Computed properties of Li6SbO5I (F-43m)

This crystal was built from Li6PO5Cl (F-43m) by replacing Cl by I, then replacing P by Sb.

Method
We optimised the atoms and lattice with plane-wave r2SCAN in our DFT code, keeping the symmetry. We then ran the hybrid HSE06 (our DFT code) on the result. For comparison we relaxed it with PBEsol (our DFT code).

Computing times, on virtual CPUs of a shared AMD EPYC server
Method | k-points | One run
r2SCAN (our DFT code) | 5×5×5 | 31 s on 1 CPU
PBEsol (our DFT code) | 5×5×5 | 19 s on 1 CPU
r2SCAN+D3(BJ)-ATM (our DFT code) | 5×5×5 | 48 s on 1 CPU
DD-r2SCANH (VASP) | 3×3×3 | not given
HSE06 (our DFT code) | 3×3×3 | 39 s on 1 CPU
RPA@r2SCAN (VASP) | n/a | not given
HSE06+BSE (VASP) | 5×5×5 | not given
One run is the wall time to compute the 13-atom cell from scratch, at fixed geometry with those k-points, plus any analysis of its bands, orbitals and charges, which differs between methods. One run of DD-r2SCANH (VASP) leaves out the run for its permittivity. Semilocal runs correct the energies, forces and stresses of HSE06 (our DFT code) for a coarse k-mesh, and a single run's time leaves them out. The time of a method with +BSE in its name includes its semilocal bands and screening, but not the run whose gap it borrows. The RPA's time for a cell covers about twenty starts of its program, on the primitive cell and several k-meshes, which count as one run.

Spin-orbit coupling is left out of the properties listed below, though the crystal holds I and Sb. The formation energy's elemental references include the I2 molecule. The HSE06 k-mesh is coarse, which can put its gap about 0.05 eV off.

Properties
Property | r2SCAN | HSE06 | PBEsol
Band gap (eV) | 2.89 | 3.80 | 2.25
Formation energy (eV/atom) | −1.843 | n/a | −1.738
Volume per atom (Å³) | 12.92 | n/a | 12.83
Mean static permittivity | 9.0 | n/a | 9.5
Bulk modulus (GPa) | n/a | n/a | 53
Harmonic-mean electron mass (m_e) | 0.510 | 0.489 | 0.465

In r2SCAN the gap is indirect; the valence edge is mainly O p and I p. The hybrid DD-r2SCANH in the program VASP disagrees on the band gap, giving 5.26 eV. Excitons were added by the Bethe-Salpeter equation (HSE06+BSE, in VASP), on r2SCAN bands moved rigidly to the gap of HSE06. In tests, such excitons' binding energies lay 10 to 90% above those of published calculations. The ions are held still. In a polar crystal their screening weakens the real binding, at times severalfold if it is well under 1 eV. The equation's k-mesh and limited bands can put its refractive index 5% off, or 10% near the absorption edge. HSE06's gap is often 1 to 3 eV too narrow in a wide-gap crystal, and about 1 eV in a thin film, which puts the excitons too low by as much, and an index up to 15% too high. In HSE06+BSE, the lowest direct exciton's binding energy is 0.67 eV, the lowest bright exciton's energy is 3.19 eV and the mean refractive index at 589 nm is 2.00. The binding energy counts from the smallest direct gap, and that exciton is bright.

Stability
At 0 K, r2SCAN finds no imaginary vibration at the zone centre. The RPA's numerical error is about 5 meV per atom in a crystal with a clear gap and 15 in one without, or at times three times that, so it doesn't resolve smaller differences. In RPA@r2SCAN (VASP), at the r2SCAN geometry, this crystal's formation energy from the elements is −1.897 eV/atom.

Structure
The crystal is cubic, F-43m (No. 216), with a = 8.759 Å. Its sites are Li 24f (0, 0, 0.237); O 4a (0, 0, 0), 16e (0.126, 0.126, 0.626); Sb 4d (1/4, 1/4, 3/4); I 4c (1/4, 1/4, 1/4). Li has 2 I at 3.10 and 3 O at 1.97 to 2.07 Å; Sb has 4 O at 1.87 Å.